Relaxed structures from a DFT study of Zr on Y's site in YOF (R-3m)

They can include metastable forms and reference structures, such as a clean host or a free molecule. Learned potentials proposed many of the starting structures, and made any amorphous part.

A periodic cell (F44O44Y43Zr, charge +1), relaxed in r2SCAN:
132
Lattice="-1.8981 -1.0959 12.5995 -11.3886 2.1917 -6.2998 3.7962 -10.9587 -6.2998" pbc="T T T"
O -7.591 -8.768 -10.257
O -5.836 -7.756 -8.56
O -7.593 -4.379 -8.591
Zr -7.592 -8.768 -8.154
Y -3.788 -8.789 -8.022
Y -5.711 -5.468 -8.023
F -1.898 -9.865 -6.987
F -7.593 -6.586 -7.013
F -3.84 -6.604 -7.027
F -9.488 -3.288 -6.99
F -7.591 -8.765 -5.749
F -3.793 -8.772 -5.625
F 0.01 -8.776 -5.617
F -9.485 -5.475 -5.626
F -5.699 -5.478 -5.627
F -1.914 -5.492 -5.632
F -7.608 -2.179 -5.605
F -9.512 1.109 -5.604
Y -5.695 -9.86 -4.583
Y -1.897 -9.862 -4.56
Y 1.89 -9.857 -4.594
Y -7.588 -6.579 -4.583
Y -3.8 -6.578 -4.573
Y -0.005 -6.579 -4.57
Y -9.488 -3.289 -4.558
Y -5.696 -3.286 -4.562
Y -7.596 0.001 -4.56
O -5.703 -7.678 -4.026
O -1.898 -7.674 -4.013
O 1.898 -7.703 -3.994
O -7.594 -4.386 -4.01
O -3.799 -4.388 -4.012
O -9.521 -1.081 -3.982
O -5.7 -1.092 -4.005
O -5.696 -9.862 -2.302
O -1.888 -9.872 -2.288
O 2.042 -9.943 -2.262
O -7.588 -6.578 -2.3
O -3.795 -6.582 -2.302
O 0.012 -6.578 -2.294
O -9.482 -3.279 -2.283
O -5.689 -3.289 -2.288
O -1.896 -3.288 -2.299
O -7.587 -0.004 -2.284
O -3.789 -0.002 -2.295
O -11.385 0.164 -2.26
Y -9.482 -7.674 -1.751
Y -5.692 -7.673 -1.745
Y -1.894 -7.673 -1.74
Y 1.912 -7.656 -1.727
Y -7.585 -4.391 -1.733
Y -3.791 -4.388 -1.735
Y -0.002 -4.383 -1.745
Y -9.468 -1.093 -1.719
Y -5.677 -1.103 -1.73
Y -1.892 -1.097 -1.749
F -7.592 -8.769 -0.678
F -3.794 -8.767 -0.686
F 0.046 -8.791 -0.725
F -9.487 -5.491 -0.681
F -5.686 -5.484 -0.679
F -1.893 -5.483 -0.686
F -7.587 -2.188 -0.682
F -3.779 -2.19 -0.676
F 0.003 -2.189 -0.68
F -9.499 1.101 -0.708
F 0.003 -10.962 0.672
F -9.487 -7.696 0.693
F -5.7 -7.677 0.687
F -1.88 -7.68 0.676
F -7.589 -4.399 0.698
F -3.779 -4.377 0.701
F 0.005 -4.375 0.685
F -9.486 -1.096 0.676
F -5.674 -1.092 0.699
F -1.873 -1.084 0.696
Y -7.579 -8.761 1.708
Y -3.794 -8.768 1.733
Y 0.008 -8.771 1.725
Y -9.488 -5.482 1.734
Y -5.687 -5.482 1.739
Y -1.889 -5.484 1.736
Y -11.39 -2.189 1.725
Y -7.589 -2.192 1.737
Y -3.787 -2.189 1.739
Y 0.003 -2.206 1.708
O -1.895 -9.861 2.285
O 1.913 -9.868 2.273
O -5.723 -9.846 2.315
O -7.589 -6.611 2.314
O -3.788 -6.58 2.289
O 0.005 -6.576 2.291
O -9.492 -3.291 2.287
O -5.685 -3.288 2.294
O -1.863 -3.273 2.315
O -11.388 0.012 2.27
O -7.591 0.003 2.288
O -3.763 0.019 2.315
O -3.802 -8.78 4.01
O 0.01 -8.77 3.997
O -5.707 -5.486 4.014
O -1.9 -5.473 4.012
O -11.394 -2.183 3.995
O -7.596 -2.189 4.01
O -3.797 -2.194 4.015
Y -11.389 0.007 4.548
Y -1.891 -9.866 4.556
Y -3.799 -6.584 4.561
Y 0.005 -6.577 4.562
Y -9.498 -3.27 4.564
Y -5.705 -3.291 4.568
Y -1.915 -3.284 4.577
Y -7.598 0.005 4.565
Y -3.799 -0.018 4.578
F 0.008 -10.96 5.619
F -1.894 -7.677 5.607
F -7.607 -4.387 5.61
F -3.795 -4.382 5.603
F 0.001 -4.34 5.577
F -9.504 -1.086 5.62
F -5.692 -1.093 5.61
F -1.884 -1.09 5.586
F 0.003 -6.575 6.981
F -5.701 -3.289 6.98
F -1.901 -3.286 6.97
F -7.609 0.005 6.994
Y -3.803 -4.386 8.027
Y -5.696 -1.098 8.031
Y -1.894 -1.094 8.013
O -1.901 -5.485 8.578
O -3.794 -2.191 8.58
O -1.895 -1.095 10.296

A periodic cell (F44O44Y43Zr, charge -1), relaxed in r2SCAN:
132
Lattice="-1.8981 -1.0959 12.5995 -11.3886 2.1917 -6.2998 3.7962 -10.9587 -6.2998" pbc="T T T"
O -7.594 -8.871 -10.337
O -7.591 -4.317 -8.555
O -5.658 -7.792 -8.505
Zr -7.592 -8.546 -8.223
Y -5.761 -5.527 -8.075
Y -3.759 -8.801 -8.016
F -1.882 -9.881 -6.976
F -3.802 -6.586 -6.987
F -9.49 -3.29 -6.976
F -7.592 -6.611 -6.942
F -7.591 -8.764 -5.704
F -3.772 -8.759 -5.597
F -0.003 -8.768 -5.614
F -9.483 -5.488 -5.614
F -5.704 -5.488 -5.615
F -1.91 -5.476 -5.614
F -7.596 -2.186 -5.601
F -9.489 1.092 -5.614
Y -5.702 -9.863 -4.591
Y -1.884 -9.867 -4.554
Y -7.59 -6.585 -4.559
Y -3.803 -6.578 -4.568
Y -0.019 -6.57 -4.559
Y -9.487 -3.297 -4.559
Y -5.695 -3.296 -4.569
Y -7.598 0.014 -4.559
Y 1.96 -9.822 -4.518
O -5.701 -7.679 -4.009
O -1.906 -7.673 -4
O 1.836 -7.637 -4.028
O -7.595 -4.389 -4.002
O -3.799 -4.388 -4.005
O -9.494 -1.101 -3.995
O -5.69 -1.102 -4.009
O -5.698 -9.861 -2.292
O -1.914 -9.867 -2.283
O -7.593 -6.577 -2.286
O -3.8 -6.581 -2.289
O 0.007 -6.581 -2.281
O -9.491 -3.276 -2.282
O -5.696 -3.294 -2.289
O -1.899 -3.29 -2.285
O -7.574 -0.019 -2.297
O -3.79 -0.005 -2.286
O -11.387 0.128 -2.276
O 1.862 -9.984 -2.203
Y 1.966 -7.718 -1.775
Y -9.49 -7.675 -1.741
Y -5.696 -7.677 -1.723
Y -1.884 -7.672 -1.73
Y -7.601 -4.38 -1.723
Y -3.795 -4.39 -1.733
Y 0.005 -4.401 -1.73
Y -5.687 -1.11 -1.734
Y -1.891 -1.095 -1.726
Y -9.506 -1.047 -1.726
F -7.596 -8.766 -0.675
F -3.796 -8.769 -0.68
F 0.003 -8.779 -0.687
F -9.491 -5.482 -0.68
F -5.688 -5.476 -0.685
F -1.901 -5.485 -0.68
F -7.592 -2.183 -0.684
F -3.797 -2.199 -0.686
F 0 -2.2 -0.683
F -9.418 1.054 -0.649
F -9.49 -7.675 0.65
F -0.024 -10.953 0.705
F -5.688 -7.671 0.685
F -1.894 -7.675 0.691
F -7.593 -4.381 0.683
F -3.779 -4.379 0.689
F -0.002 -4.403 0.687
F -9.497 -1.119 0.699
F -5.689 -1.099 0.69
F -1.901 -1.1 0.683
Y -3.809 -8.77 1.745
Y 0.001 -8.768 1.729
Y -5.674 -5.473 1.739
Y -11.381 -2.2 1.741
Y -7.601 -2.201 1.737
Y -3.79 -2.178 1.743
Y 0 -2.228 1.735
Y -7.654 -8.728 1.781
Y -9.49 -5.537 1.778
Y -1.895 -5.483 1.753
O -5.701 -9.857 2.306
O -1.9 -9.862 2.299
O 1.905 -9.871 2.284
O -3.783 -6.579 2.298
O 0.003 -6.58 2.298
O -7.529 -6.543 2.273
O -9.491 -3.295 2.298
O -5.695 -3.284 2.289
O -1.893 -3.29 2.308
O -11.387 0.01 2.286
O -7.597 0 2.285
O -3.787 0.004 2.307
O -3.778 -8.767 4.022
O 0.007 -8.766 4.006
O -5.698 -5.486 4.016
O -1.893 -5.468 4.023
O -11.394 -2.182 4.012
O -7.588 -2.19 4.011
O -3.812 -2.211 4.007
Y -1.884 -9.864 4.575
Y -3.805 -6.569 4.57
Y 0.005 -6.567 4.575
Y -9.492 -3.271 4.574
Y -5.704 -3.313 4.567
Y -1.882 -3.24 4.577
Y -11.39 0.009 4.571
Y -7.603 0.001 4.56
Y -3.831 -0.038 4.587
F 0.008 -10.957 5.624
F -1.895 -7.667 5.618
F -7.593 -4.389 5.625
F -3.791 -4.378 5.624
F 0.002 -4.346 5.597
F -9.489 -1.087 5.622
F -5.712 -1.111 5.629
F -1.969 -1.141 5.654
F 0 -6.557 6.98
F -5.692 -3.294 6.994
F -1.891 -3.313 7.003
F -7.595 0.003 6.993
Y -3.796 -4.383 8.041
Y -5.694 -1.097 8.045
Y -1.887 -1.097 8.008
O -1.901 -5.479 8.601
O -3.79 -2.193 8.592
O -1.896 -1.098 10.307

A periodic cell (F44O44Y43Zr, charge -3), relaxed in r2SCAN:
132
Lattice="-1.8981 -1.0959 12.5995 -11.3886 2.1917 -6.2998 3.7962 -10.9587 -6.2998" pbc="T T T"
O -7.521 -8.72 -10.352
O -5.836 -7.733 -8.574
O -7.611 -4.362 -8.617
Zr -7.814 -8.89 -8.229
Y -3.86 -8.775 -8.021
Y -5.759 -5.513 -8.022
F -1.916 -9.87 -7.004
F -3.841 -6.584 -7.034
F -9.489 -3.251 -6.988
F -7.61 -6.44 -6.929
F -7.615 -8.754 -5.849
F -3.769 -8.73 -5.637
F -0.03 -8.749 -5.628
F -1.915 -5.48 -5.648
F -9.564 -5.422 -5.621
F -5.651 -5.435 -5.628
F -7.614 -2.182 -5.619
F -9.493 1.099 -5.628
Y -1.949 -9.849 -4.575
Y -0.007 -6.587 -4.555
Y -3.777 -6.541 -4.569
Y -9.5 -3.284 -4.559
Y -5.718 -3.299 -4.575
Y -7.626 -0.001 -4.59
Y 1.879 -9.933 -4.544
Y -5.818 -9.794 -4.546
Y -7.609 -6.693 -4.542
O -5.604 -7.6 -4.092
O -1.893 -7.659 -4.006
O 1.875 -7.686 -3.999
O -7.606 -4.375 -4.032
O -3.797 -4.354 -4.014
O -9.515 -1.084 -4.007
O -5.708 -1.093 -4.034
O -5.608 -9.914 -2.261
O -1.897 -9.858 -2.3
O -3.805 -6.567 -2.3
O -0.017 -6.55 -2.281
O -7.608 -6.465 -2.258
O -9.507 -3.288 -2.292
O -5.693 -3.278 -2.307
O -1.909 -3.294 -2.298
O -7.586 -0.002 -2.315
O -3.822 0.009 -2.309
O 1.974 -9.766 -2.207
O -11.286 0.019 -2.216
Y -9.418 -7.717 -1.813
Y -5.801 -7.723 -1.832
Y -7.601 -4.363 -1.756
Y -5.694 -1.091 -1.756
Y -1.942 -1.108 -1.758
Y -1.924 -7.675 -1.743
Y 1.894 -7.616 -1.704
Y -3.811 -4.398 -1.739
Y -0.009 -4.352 -1.738
Y -9.457 -1.103 -1.717
F -3.794 -8.762 -0.68
F -0.017 -8.76 -0.711
F -9.519 -5.462 -0.685
F -5.696 -5.46 -0.685
F -1.915 -5.473 -0.681
F -7.573 -2.184 -0.692
F -3.82 -2.199 -0.682
F -0.027 -2.205 -0.663
F -9.427 1.052 -0.661
F -7.602 -8.759 -0.623
F -0.037 -10.955 0.648
F -1.924 -1.101 0.643
F -9.511 -7.667 0.676
F -5.701 -7.661 0.673
F -1.925 -7.662 0.674
F -7.608 -4.387 0.677
F -3.807 -4.381 0.687
F -0.008 -4.397 0.678
F -9.488 -1.147 0.662
F -5.697 -1.095 0.67
Y -3.826 -8.769 1.728
Y -7.583 -8.744 1.73
Y -0.05 -8.749 1.721
Y -9.517 -5.499 1.714
Y -5.711 -5.468 1.717
Y -1.916 -5.492 1.735
Y -11.408 -2.222 1.706
Y -7.603 -2.173 1.723
Y -3.756 -2.153 1.779
Y -0.073 -2.159 1.752
O 1.777 -9.791 2.217
O -11.403 -0.116 2.204
O -5.72 -9.855 2.303
O -1.938 -9.866 2.278
O -7.611 -6.575 2.297
O -3.823 -6.578 2.285
O -0.023 -6.557 2.297
O -1.904 -3.359 2.262
O -9.499 -3.301 2.267
O -5.706 -3.289 2.275
O -7.611 0.001 2.264
O -3.873 0.05 2.258
O -3.821 -8.765 4.009
O -0.03 -8.764 4.004
O -5.731 -5.493 4
O -1.929 -5.475 4.008
O -11.41 -2.187 3.989
O -7.615 -2.199 3.988
O -3.887 -2.233 4.034
Y -9.521 -3.259 4.536
Y -1.915 -3.203 4.525
Y -7.57 -0.004 4.544
Y -3.733 -0.036 4.521
Y -11.398 0.114 4.48
Y -1.903 -9.856 4.563
Y -3.817 -6.566 4.553
Y -0.022 -6.581 4.555
Y -5.741 -3.311 4.551
F -0.044 -10.962 5.632
F -1.923 -7.666 5.611
F -7.639 -4.379 5.6
F -3.835 -4.392 5.601
F -0.019 -4.39 5.588
F -9.494 -1.115 5.609
F -5.716 -1.107 5.612
F -1.9 -1.089 5.652
F -1.933 -3.3 6.942
F -0.029 -6.601 6.972
F -5.726 -3.294 6.959
F -7.622 0.007 6.982
Y -3.8 -4.357 8.016
Y -5.693 -1.094 8.009
Y -1.804 -1.024 8.088
O -1.93 -5.486 8.573
O -3.821 -2.191 8.566
O -2.013 -1.151 10.353

A periodic cell (F44O44Y43Zr, charge -2, atomic moments summing to 0.8 μB), relaxed in r2SCAN:
132
Lattice="-1.8981 -1.0959 12.5995 -11.3886 2.1917 -6.2998 3.7962 -10.9587 -6.2998" pbc="T T T"
O -7.512 -8.871 -10.507
O -7.579 -4.307 -8.551
O -5.659 -7.769 -8.537
Zr -7.689 -8.622 -8.266
Y -5.777 -5.56 -8.079
Y -3.796 -8.791 -8.026
F -1.891 -9.884 -6.981
F -3.802 -6.584 -6.982
F -9.491 -3.271 -6.97
F -7.598 -6.605 -6.94
F -9.42 1.049 -5.661
F -7.586 -8.775 -5.635
F -3.771 -8.751 -5.596
F -0.013 -8.766 -5.614
F -9.493 -5.48 -5.609
F -5.699 -5.487 -5.609
F -1.912 -5.475 -5.61
F -7.586 -2.19 -5.606
Y -5.7 -9.86 -4.601
Y -1.881 -9.864 -4.558
Y -7.595 -6.595 -4.578
Y -3.802 -6.581 -4.567
Y -0.012 -6.574 -4.557
Y -9.487 -3.294 -4.563
Y -5.695 -3.297 -4.575
Y -7.594 0.01 -4.568
Y 1.995 -9.855 -4.445
O -5.697 -7.676 -4.004
O -1.906 -7.667 -3.996
O 1.835 -7.61 -4.035
O -7.594 -4.393 -4.01
O -3.794 -4.384 -4.005
O -9.48 -1.11 -4.011
O -5.679 -1.103 -4.015
O -5.693 -9.862 -2.296
O -1.919 -9.86 -2.287
O -7.594 -6.58 -2.29
O -3.803 -6.575 -2.287
O -0.009 -6.563 -2.278
O -9.492 -3.283 -2.288
O -5.699 -3.296 -2.296
O -1.899 -3.286 -2.285
O -7.569 -0.019 -2.309
O -3.789 -0.003 -2.285
O -11.351 0.061 -2.285
O 1.751 -9.833 -2.131
Y 1.957 -7.688 -1.768
Y -9.494 -7.674 -1.727
Y -5.696 -7.678 -1.725
Y -1.887 -7.671 -1.725
Y -7.603 -4.385 -1.73
Y -3.797 -4.386 -1.732
Y 0.007 -4.392 -1.733
Y -9.495 -1.055 -1.738
Y -5.69 -1.106 -1.739
Y -1.886 -1.088 -1.717
F -7.588 -8.768 -0.684
F -3.796 -8.771 -0.681
F -9.49 -5.468 -0.692
F -5.693 -5.475 -0.69
F -1.908 -5.479 -0.679
F -7.589 -2.187 -0.692
F -3.808 -2.204 -0.697
F 0.002 -2.197 -0.69
F -0.074 -8.735 -0.634
F -9.399 1.034 -0.639
F -9.484 -7.642 0.631
F -0.009 -10.963 0.697
F -5.676 -7.667 0.678
F -1.93 -7.656 0.714
F -7.588 -4.375 0.673
F -3.785 -4.382 0.682
F -0.007 -4.406 0.681
F -9.494 -1.131 0.697
F -5.693 -1.105 0.679
F -1.928 -1.126 0.667
Y -0.004 -8.764 1.73
Y -5.678 -5.469 1.745
Y -11.375 -2.201 1.736
Y -7.594 -2.205 1.731
Y 0 -2.217 1.737
Y -3.809 -8.769 1.754
Y -7.643 -8.735 1.784
Y -9.491 -5.555 1.784
Y -1.902 -5.483 1.757
Y -3.777 -2.168 1.754
O -5.685 -9.866 2.297
O -1.896 -9.865 2.302
O 1.893 -9.864 2.29
O -3.793 -6.575 2.309
O -0.001 -6.577 2.298
O -7.523 -6.531 2.268
O -9.488 -3.294 2.294
O -5.69 -3.284 2.289
O -1.9 -3.306 2.299
O -11.38 0 2.288
O -7.596 -0.004 2.278
O -3.817 -0.006 2.302
O -3.782 -8.768 4.026
O 0 -8.764 4.015
O -5.697 -5.488 4.023
O -1.894 -5.468 4.025
O -11.388 -2.185 4.01
O -7.577 -2.193 4
O -3.816 -2.219 4.025
Y -1.888 -9.863 4.591
Y -3.808 -6.569 4.576
Y 0 -6.564 4.577
Y -9.48 -3.275 4.566
Y -5.7 -3.318 4.567
Y -1.872 -3.224 4.557
Y -11.383 0.005 4.573
Y -7.594 0.001 4.552
Y -3.823 -0.025 4.572
F 0.009 -10.963 5.622
F -1.897 -7.663 5.622
F -7.582 -4.382 5.634
F -3.786 -4.384 5.632
F 0.004 -4.354 5.6
F -9.452 -1.103 5.597
F -5.715 -1.108 5.633
F -1.9 -1.096 5.623
F -0.001 -6.547 6.971
F -5.681 -3.292 6.996
F -1.892 -3.286 6.989
F -7.586 0.005 6.99
Y -3.789 -4.376 8.039
Y -5.687 -1.095 8.041
Y -1.876 -1.09 8.008
O -1.899 -5.469 8.593
O -3.785 -2.187 8.595
O -1.888 -1.095 10.302

A periodic cell (F44O44Y43Zr, atomic moments summing to 0.7 μB), relaxed in r2SCAN:
132
Lattice="-1.8981 -1.0959 12.5995 -11.3886 2.1917 -6.2998 3.7962 -10.9587 -6.2998" pbc="T T T"
O -7.592 -8.801 -10.314
O -7.592 -4.369 -8.578
O -5.705 -7.75 -8.54
Zr -7.592 -8.656 -8.139
Y -3.778 -8.788 -8.017
Y -5.712 -5.493 -8.035
F -1.889 -9.871 -6.978
F -7.592 -6.59 -6.987
F -3.809 -6.583 -6.994
F -9.487 -3.289 -6.984
F -7.593 -8.748 -5.704
F -3.781 -8.762 -5.605
F 0.007 -8.769 -5.609
F -9.485 -5.481 -5.617
F -5.703 -5.484 -5.618
F -1.904 -5.483 -5.616
F -7.598 -2.185 -5.607
F -9.492 1.101 -5.613
Y -5.7 -9.86 -4.589
Y -1.894 -9.865 -4.556
Y 1.908 -9.862 -4.557
Y -7.593 -6.579 -4.564
Y -3.799 -6.578 -4.566
Y -0.004 -6.578 -4.561
Y -9.49 -3.285 -4.556
Y -5.696 -3.29 -4.564
Y -7.592 0.004 -4.562
O -5.702 -7.675 -4.014
O -1.897 -7.671 -4.004
O 1.885 -7.684 -3.997
O -7.595 -4.384 -4.005
O -3.799 -4.387 -4.01
O -9.498 -1.089 -3.997
O -5.693 -1.099 -4.009
O -5.698 -9.861 -2.297
O -1.904 -9.867 -2.286
O -7.592 -6.577 -2.288
O -3.797 -6.58 -2.292
O 0.009 -6.58 -2.288
O -9.49 -3.28 -2.284
O -5.694 -3.293 -2.288
O -1.896 -3.291 -2.293
O -7.582 -0.009 -2.291
O -3.79 -0.002 -2.29
O -11.387 0.12 -2.288
O 1.91 -9.939 -2.241
Y -9.488 -7.674 -1.739
Y -5.695 -7.675 -1.735
Y -1.893 -7.674 -1.731
Y 1.915 -7.682 -1.735
Y -7.596 -4.382 -1.729
Y -3.794 -4.388 -1.735
Y 0.003 -4.388 -1.736
Y -9.497 -1.064 -1.729
Y -5.686 -1.104 -1.733
Y -1.891 -1.097 -1.74
F -7.594 -8.766 -0.674
F -3.797 -8.766 -0.68
F 0.012 -8.776 -0.696
F -9.49 -5.485 -0.678
F -5.69 -5.481 -0.681
F -1.896 -5.483 -0.683
F -7.592 -2.189 -0.681
F -3.79 -2.197 -0.684
F 0.003 -2.192 -0.685
F -9.457 1.082 -0.677
F -0.013 -10.954 0.69
F -9.489 -7.68 0.689
F -5.698 -7.673 0.691
F -1.893 -7.673 0.689
F -7.593 -4.398 0.695
F -3.786 -4.383 0.693
F 0.002 -4.386 0.686
F -9.494 -1.11 0.69
F -5.688 -1.099 0.693
F -1.894 -1.093 0.686
Y -7.6 -8.766 1.745
Y -3.798 -8.767 1.743
Y 0.002 -8.767 1.732
Y -9.489 -5.495 1.749
Y -5.688 -5.482 1.739
Y -1.893 -5.478 1.746
Y -11.388 -2.194 1.733
Y -7.595 -2.198 1.736
Y -3.793 -2.19 1.737
Y 0.002 -2.2 1.732
O -5.702 -9.856 2.305
O -1.898 -9.861 2.295
O 1.905 -9.867 2.283
O -7.577 -6.59 2.306
O -3.79 -6.574 2.297
O 0.003 -6.576 2.295
O -9.493 -3.296 2.294
O -5.693 -3.293 2.291
O -1.887 -3.282 2.303
O -11.389 0.009 2.277
O -7.596 -0.002 2.286
O -3.785 0.004 2.302
O -3.788 -8.768 4.017
O 0.006 -8.768 4.006
O -5.701 -5.487 4.014
O -1.894 -5.473 4.016
O -11.391 -2.184 4.004
O -7.594 -2.192 4.01
O -3.804 -2.204 4.006
Y -1.891 -9.863 4.568
Y -3.795 -6.573 4.569
Y 0.003 -6.57 4.568
Y -9.493 -3.28 4.568
Y -5.702 -3.298 4.566
Y -1.888 -3.257 4.57
Y -11.39 0.008 4.558
Y -7.6 0.002 4.562
Y -3.812 -0.024 4.58
F 0.006 -10.959 5.624
F -1.894 -7.671 5.617
F -7.599 -4.391 5.615
F -3.794 -4.381 5.613
F 0.001 -4.35 5.593
F -9.495 -1.09 5.616
F -5.702 -1.104 5.619
F -1.929 -1.111 5.619
F 0.002 -6.574 6.987
F -5.697 -3.293 6.985
F -1.895 -3.301 6.987
F -7.597 0.003 6.991
Y -3.797 -4.385 8.034
Y -5.695 -1.097 8.038
Y -1.892 -1.094 8.009
O -1.899 -5.485 8.591
O -3.792 -2.193 8.584
O -1.897 -1.094 10.301

A periodic cell (F22O22Y21Zr, charge -1), relaxed in r2SCAN:
66
Lattice="7.5924 -6.5752 0 -7.5924 -2.1917 6.2998 -1.8981 -7.6711 -6.2998" pbc="T T T"
F -0.043 -8.769 -5.613
Y 3.79 -13.144 -4.616
Y -1.896 -9.862 -4.599
Y 1.881 -9.906 -4.578
O 1.888 -7.797 -4.069
O -0.042 -10.962 -3.989
O 3.78 -10.996 -4.01
O -1.912 -7.664 -3.967
O 0.001 -13.153 -2.285
O -5.693 -9.857 -2.3
O 1.907 -9.876 -2.298
O 5.682 -9.865 -2.302
O -1.884 -9.734 -2.263
O -3.71 -6.624 -2.28
O -0.193 -6.715 -2.182
Zr -1.957 -7.678 -1.86
Y 5.722 -7.691 -1.755
Y 1.89 -7.583 -1.8
Y 0.069 -4.45 -1.804
Y -3.821 -10.969 -1.732
Y 0.032 -10.936 -1.713
Y 3.809 -10.934 -1.724
Y -5.701 -7.678 -1.744
F 1.934 -12.072 -0.714
F -5.694 -12.043 -0.684
F -1.906 -12.01 -0.735
F -7.583 -8.752 -0.673
F 0.037 -8.801 -0.679
F 3.797 -8.768 -0.679
F -3.781 -8.744 -0.719
F -1.921 -5.502 -0.72
F -0.013 -2.193 -0.679
F 1.867 -5.495 -0.622
F -5.693 -7.677 0.613
F -1.88 -7.679 0.553
F -1.923 -14.249 0.654
F -3.8 -10.957 0.656
F 0.009 -10.983 0.662
F 1.918 -7.663 0.694
F 5.706 -7.661 0.689
F -3.777 -4.364 0.676
F -0.004 -4.373 0.666
F 3.769 -4.403 0.667
Y -1.94 -12.025 1.724
Y -0.003 -8.777 1.696
Y 3.781 -8.78 1.721
Y -1.873 -5.472 1.705
Y 1.89 -5.49 1.747
Y -7.495 -8.713 1.799
Y -3.874 -8.732 1.779
Y -5.709 -5.577 1.794
O -7.713 -6.526 2.235
O -3.709 -6.537 2.226
O 1.895 -9.863 2.279
O -1.898 -9.84 2.263
O -0.001 -6.581 2.277
O 3.809 -6.558 2.297
O -1.878 -3.267 2.301
O -3.712 -8.821 4.038
O -0.001 -8.746 3.998
O -1.909 -5.476 4
O -5.701 -5.38 4.047
Y -3.888 -6.629 4.49
Y -0.024 -6.569 4.564
Y -5.708 -3.252 4.565
F -1.908 -7.667 5.621

A periodic cell (F22O22Y21Zr, charge -3), relaxed in r2SCAN:
66
Lattice="7.5924 -6.5752 0 -7.5924 -2.1917 6.2998 -1.8981 -7.6711 -6.2998" pbc="T T T"
F 0.099 -8.831 -5.682
Y 1.876 -9.863 -4.569
Y -1.951 -9.871 -4.532
Y 3.888 -13.209 -4.39
O -1.757 -7.757 -4.289
O -0.019 -10.963 -3.989
O 3.727 -10.908 -4.03
O 1.915 -7.665 -3.995
O -0.033 -13.147 -2.267
O 1.894 -9.863 -2.304
O -5.773 -9.922 -2.24
O -1.803 -9.788 -2.246
O 5.704 -9.781 -2.234
O -0.009 -6.714 -2.248
Zr -2.096 -7.565 -2.045
O -3.942 -6.503 -1.982
Y 3.834 -10.954 -1.752
Y -3.764 -10.839 -1.762
Y -0.099 -4.495 -1.762
Y 0.007 -10.939 -1.708
Y -5.696 -7.721 -1.742
Y 1.883 -7.707 -1.711
Y 5.69 -7.638 -1.702
F -5.631 -12.08 -0.704
F -1.925 -12.004 -0.706
F -7.617 -8.774 -0.656
F 3.767 -8.773 -0.662
F 1.852 -5.507 -0.698
F -0.011 -2.196 -0.654
F 1.798 -11.976 -0.596
F -3.777 -8.771 -0.643
F 0.12 -8.845 -0.589
F -1.888 -5.528 -0.642
F -1.88 -14.178 0.639
F -3.795 -10.943 0.691
F -5.679 -7.671 0.68
F -1.891 -7.704 0.688
F 1.917 -7.654 0.714
F 5.645 -7.701 0.654
F -3.779 -4.391 0.695
F -0.012 -4.409 0.676
F 3.735 -4.383 0.673
F -0.075 -10.984 0.755
Y -3.785 -8.78 1.736
Y -0.017 -8.783 1.722
Y -5.674 -5.462 1.745
Y -1.902 -5.531 1.734
Y -1.914 -12.144 1.803
Y -7.608 -8.735 1.768
Y 3.857 -8.714 1.802
Y 1.886 -5.467 1.751
O -1.917 -9.862 2.326
O 1.887 -9.863 2.293
O -7.517 -6.55 2.295
O -3.802 -6.588 2.311
O -0.001 -6.595 2.301
O 3.711 -6.545 2.293
O -1.902 -3.382 2.288
O -3.799 -8.758 4.036
O -0.007 -8.763 4.024
O -5.698 -5.501 4.039
O -1.892 -5.5 4.01
Y -3.794 -6.565 4.599
Y -0.014 -6.563 4.587
Y -5.73 -3.328 4.59
F -1.896 -7.661 5.669
